Relaxed structures: In2AlPSb2

Films of In2AlPSb2 with (010) faces were cut to different thicknesses. Each has the bulk's composition, and bare surfaces. Indices refer to the conventional cell of the ordered crystal (Imm2). The in-plane lattice was held at the bulk's, and all atoms relaxed.

The (010) surface of In2AlPSb2 (Imm2), 4.4 Å film, relaxed in PBEsol (GPAW):
12
Lattice="4.3366 0 0 0 18.4073 0 0 0 15.1941" pbc="T T F"
Sb 0 10.091 5.413
Sb 0 17.246 5.789
Al 0 12.444 6.541
In 2.168 15.713 6.538
In 2.168 9.409 7.001
P 2.168 13.328 7.161
P 0 4.125 8.033
In 0 0.205 8.194
Al 2.168 3.24 8.653
In 0 6.509 8.656
Sb 2.168 8.043 9.405
Sb 2.168 0.887 9.781

The (010) surface of In2AlPSb2 (Imm2), 6.6 Å film, relaxed in PBEsol (GPAW):
18
Lattice="4.3366 0 0 0 18.4073 0 0 0 17.3881" pbc="T T F"
Sb 0 16.794 6.087
Sb 0 11.173 6.209
P 0 4.404 6.42
In 2.168 15.301 6.942
Al 2.168 3.423 7.005
In 2.168 9.638 6.967
Sb 2.168 1.367 8.694
In 0 5.577 8.694
Sb 2.168 7.431 8.694
Al 0 12.224 8.694
P 2.168 13.477 8.694
In 0 17.928 8.694
Al 2.168 3.423 10.383
In 2.168 9.638 10.421
In 2.168 15.301 10.446
P 0 4.404 10.969
Sb 0 11.173 11.179
Sb 0 16.794 11.301

The (010) surface of In2AlPSb2 (Imm2), 8.8 Å film, relaxed in PBEsol (GPAW):
24
Lattice="4.3366 0 0 0 18.4073 0 0 0 19.5822" pbc="T T F"
Sb 0 16.493 6.095
P 0 4.477 6.247
Sb 0 11.337 6.353
Al 2.168 3.506 6.856
In 2.168 9.819 7.129
In 2.168 15.221 7.253
In 0 5.82 8.413
In 0 18.147 8.374
Sb 2.168 1.494 8.566
Sb 2.168 7.546 8.714
Al 0 12.301 8.846
P 2.168 13.486 9.077
P 0 4.283 10.505
Al 2.168 3.097 10.736
Sb 0 16.749 10.868
Sb 0 10.698 11.016
In 2.168 8.944 11.208
In 2.168 15.023 11.169
In 0 6.018 12.329
In 0 0.616 12.453
Al 0 12.71 12.726
Sb 2.168 2.133 13.229
P 2.168 13.681 13.335
Sb 2.168 7.289 13.487

The (010) surface of In2AlPSb2 (Imm2), 11.0 Å film, relaxed in PBEsol (GPAW):
30
Lattice="4.3366 0 0 0 18.4073 0 0 0 21.7763" pbc="T T F"
Sb 0 16.774 6.087
Sb 0 11.169 6.22
P 0 4.556 6.457
Al 2.168 3.57 6.984
In 2.168 9.679 7.014
In 2.168 15.419 7.125
In 0 18.23 8.508
Al 0 12.337 8.627
Sb 2.168 1.563 8.678
In 0 5.724 8.735
Sb 2.168 7.464 8.672
P 2.168 13.516 8.779
Al 2.168 3.061 10.888
P 0 4.287 10.888
In 2.168 9.169 10.888
Sb 0 10.906 10.888
In 2.168 14.977 10.888
Sb 0 16.719 10.888
In 0 5.724 13.041
P 2.168 13.516 12.998
Sb 2.168 1.563 13.098
Sb 2.168 7.464 13.105
Al 0 12.337 13.149
In 0 18.23 13.268
In 2.168 15.419 14.651
Al 2.168 3.57 14.792
In 2.168 9.679 14.763
P 0 4.556 15.319
Sb 0 11.169 15.557
Sb 0 16.774 15.689
